Crystal record: LiCrRu2 (Fm-3m)

This crystal was built from LiWRu2 (Fm-3m) by replacing W by Cr.

Structure relaxed by PBE in the program VASP. Relaxed separately: the machine-learned potential MACE-MPA-0, r2SCAN (GPAW) and PBEsol (GPAW).

Computing times, on virtual CPUs of a shared server
Method | k-points | One run
PBE (VASP) | 10×10×10 | not given
PBEsol (GPAW) | 10×10×10 | 31 s on 2 CPUs
r2SCAN (GPAW) | 10×10×10 | 1.9 min on 2 CPUs
MACE-MPA-0 | n/a | under 1 s on 1 CPU
One run is the wall time to compute the 4-atom cell from scratch, at fixed geometry with those k-points, plus any analysis of its bands, orbitals and charges, which differs between methods.

The density of states is a broadened average over interpolated bands, and can be 20% or more from the value at the Fermi level itself. The properties listed below are for a state with no moment on Cr.

The crystal is cubic (Fm-3m). Its primitive cell in JSON:
{"lattice_angstrom": [[0.0, 2.9127, 2.9127], [2.9127, 0.0, 2.9127], [2.9127, 2.9127, 0.0]], "species": ["Li", "Ru", "Ru", "Cr"], "fractional": [[0.5, 0.5, 0.5], [0.25, 0.25, 0.25], [0.75, 0.75, 0.75], [0.0, 0.0, 0.0]]}

Property | Method and value
Formation energy (eV/atom) | PBE gives 0.092, MACE-MPA-0 gives 0.109
Volume per atom (Å³) | PBE gives 12.36, MACE-MPA-0 gives 12.30, r2SCAN gives 12.22, PBEsol gives 11.99
Bulk modulus (GPa) | PBE gives 211, MACE-MPA-0 gives 161, r2SCAN gives 225
Density of states at E_F (states/eV per atom) | PBE gives 0.82, r2SCAN gives 0.77, PBEsol gives 0.80
Shear modulus (GPa) | PBE gives 75, MACE-MPA-0 gives 69, r2SCAN gives 83
Debye temperature from elasticity (K) | PBE gives 422, MACE-MPA-0 gives 403, r2SCAN gives 443
Highest phonon at Γ (cm⁻¹) | PBE gives 501, MACE-MPA-0 gives 420, PBEsol gives 525

It has no band gap in PBE, and the states at the Fermi level are mainly Ru d and Cr d.

At 0 K, PBE finds no imaginary vibration at the zone centre. In PBE it is unstable against its elements.